Relaxed structures: PbTe

In PbTe, one Pb atom in 16 was replaced by Cu, In or Bi. All runs used one cell of 32 atoms, in which the atoms and the lattice relaxed.

Cu substituting for Pb in PbTe (Fm-3m), 1 in 16, relaxed in PBE (VASP):
{"group": "R3m", "cell": {"a": 18.439, "c": 11.441}, "sites": [["Cu", "3a", 0, 0, 0.1169], ["Pb", "9b", 0.0027, 0.5014, 0.2466], ["Pb", "9b", 0.0841, 0.1683, 0.9169], ["Pb", "9b", 0.1654, 0.0827, 0.5848], ["Pb", "18c", 0.0008, 0.2477, 0.2527], ["Te", "3a", 0, 0, 0.7561], ["Te", "9b", 0.0842, 0.1684, 0.4266], ["Te", "9b", 0.1604, 0.0802, 0.0946], ["Te", "9b", 0.167, 0.3339, 0.089], ["Te", "18c", 0.0009, 0.2517, 0.7559]]}

In substituting for Pb in PbTe (Fm-3m), 1 in 16, spin-polarized, relaxed in PBE (VASP):
{"group": "Im-3m", "cell": {"a": 13.111}, "sites": [["In", "2a", 0, 0, 0], ["Pb", "6b", 0, 0, 0.5], ["Pb", "24h", 0, 0.25, 0.25], ["Te", "8c", 0.25, 0.25, 0.25], ["Te", "12d", 0, 0.25, 0.5], ["Te", "12e", 0, 0, 0.2466]]}

Bi substituting for Pb in PbTe (Fm-3m), 1 in 16, relaxed in PBE (VASP):
{"group": "Im-3m", "cell": {"a": 13.127}, "sites": [["Bi", "2a", 0, 0, 0], ["Pb", "6b", 0, 0, 0.5], ["Pb", "24h", 0, 0.2506, 0.2506], ["Te", "8c", 0.25, 0.25, 0.25], ["Te", "12d", 0, 0.25, 0.5], ["Te", "12e", 0, 0, 0.2454]]}
